Relaxed structures: CaCuIn

Films of CaCuIn with (10-10) faces were cut to different thicknesses. Each has the bulk's composition, and bare surfaces. Indices refer to the conventional cell of the ordered crystal (P-62m). The in-plane lattice was held at the bulk's, and all atoms relaxed.

CaCuIn (P-62m), relaxed in PBEsol:
{"group": "P-62m", "cell": {"a": 7.34, "c": 4.119}, "sites": [["Ca", "3f", 0, 0.59, 0], ["Cu", "1a", 0, 0, 0], ["Cu", "2d", "1/3", "2/3", 0.5], ["In", "3g", 0, 0.2501, 0.5]]}

The (10-10) surface of CaCuIn (P-62m), 6.4 Å film, relaxed in r2SCAN:
9
Lattice="7.413 0 0 0 4.1591 0 0 0 18.2152" pbc="T T F"
Ca 5.222 0 6.592
Cu 0.06 2.08 7.194
In 2.713 2.08 7.506
Ca 0.702 0 9.108
Cu 3.732 0 9.108
In 5.522 2.08 9.108
In 2.713 2.08 10.71
Cu 0.06 2.08 11.021
Ca 5.222 0 11.623

The (10-10) surface of CaCuIn (P-62m), 6.4 Å film, relaxed in PBEsol:
9
Lattice="7.3389 0 0 0 4.1195 0 0 0 18.2152" pbc="T T F"
Ca 5.181 0 6.61
Cu 0.054 2.06 7.206
In 2.684 2.06 7.511
Ca 0.688 0 9.108
Cu 3.694 0 9.108
In 5.466 2.06 9.108
In 2.684 2.06 10.705
Cu 0.054 2.06 11.009
Ca 5.181 0 11.605

The (10-10) surface of CaCuIn (P-62m), 12.7 Å film, relaxed in r2SCAN:
18
Lattice="7.413 0 0 0 4.1591 0 0 0 24.5716" pbc="T T F"
Ca 5.19 0 6.534
Cu 0.059 2.08 7.164
In 2.739 2.08 7.445
Ca 0.685 0 9.096
Cu 3.713 0 9.1
In 5.537 2.08 9.093
In 2.779 2.08 10.665
Cu 0.005 2.08 11.238
Ca 5.24 0 11.696
Ca 1.533 0 12.876
Cu 3.711 2.08 13.333
In 6.485 2.08 13.907
Cu 0.006 0 15.472
Ca 4.392 0 15.475
In 1.83 2.08 15.479
In 6.445 2.08 17.126
Cu 3.765 2.08 17.407
Ca 1.484 0 18.038

The (10-10) surface of CaCuIn (P-62m), 12.7 Å film, relaxed in PBEsol:
18
Lattice="7.3389 0 0 0 4.1195 0 0 0 24.5716" pbc="T T F"
Ca 5.165 0 6.59
Cu 0.055 2.06 7.211
In 2.709 2.06 7.475
Ca 0.673 0 9.131
Cu 3.674 0 9.121
In 5.484 2.06 9.13
In 2.747 2.06 10.685
Cu 7.338 2.06 11.251
Ca 5.181 0 11.703
Ca 1.512 0 12.869
Cu 3.668 2.06 13.321
In 6.416 2.06 13.887
Ca 4.342 0 15.44
In 1.814 2.06 15.442
Cu 0.005 0 15.451
In 6.378 2.06 17.097
Cu 3.724 2.06 17.361
Ca 1.496 0 17.982

The (10-10) surface of CaCuIn (P-62m), 19.1 Å film, relaxed in r2SCAN:
27
Lattice="7.413 0 0 0 4.1591 0 0 0 30.928" pbc="T T F"
Ca 5.191 0 6.498
Cu 0.06 2.08 7.138
In 2.744 2.08 7.417
Ca 0.693 0 9.07
Cu 3.718 0 9.067
In 5.537 2.08 9.063
In 2.773 2.08 10.642
Cu 0.006 2.08 11.194
Ca 5.235 0 11.668
Ca 1.523 0 12.842
Cu 3.708 2.08 13.308
In 6.486 2.08 13.869
Ca 4.362 0 15.464
Cu 7.401 0 15.464
In 1.843 2.08 15.464
In 6.486 2.08 17.059
Cu 3.708 2.08 17.62
Ca 1.523 0 18.086
Ca 5.235 0 19.26
Cu 0.006 2.08 19.734
In 2.773 2.08 20.286
Ca 0.693 0 21.858
Cu 3.718 0 21.861
In 5.537 2.08 21.865
In 2.744 2.08 23.511
Cu 0.06 2.08 23.79
Ca 5.191 0 24.43

The (10-10) surface of CaCuIn (P-62m), 19.1 Å film, relaxed in PBEsol:
27
Lattice="7.3389 0 0 0 4.1195 0 0 0 30.928" pbc="T T F"
Ca 5.168 0 6.584
Cu 0.056 2.06 7.215
In 2.716 2.06 7.478
Ca 0.681 0 9.133
Cu 3.682 0 9.119
In 5.486 2.06 9.133
In 2.741 2.06 10.689
Cu 0.002 2.06 11.238
Ca 5.176 0 11.709
Ca 1.507 0 12.867
Cu 3.665 2.06 13.33
In 6.418 2.06 13.878
Ca 4.316 0 15.464
Cu 7.325 0 15.464
In 1.828 2.06 15.464
In 6.418 2.06 17.05
Cu 3.665 2.06 17.598
Ca 1.507 0 18.061
Ca 5.176 0 19.219
Cu 0.002 2.06 19.69
In 2.741 2.06 20.239
Ca 0.681 0 21.795
Cu 3.682 0 21.809
In 5.486 2.06 21.795
In 2.716 2.06 23.45
Cu 0.056 2.06 23.713
Ca 5.168 0 24.344
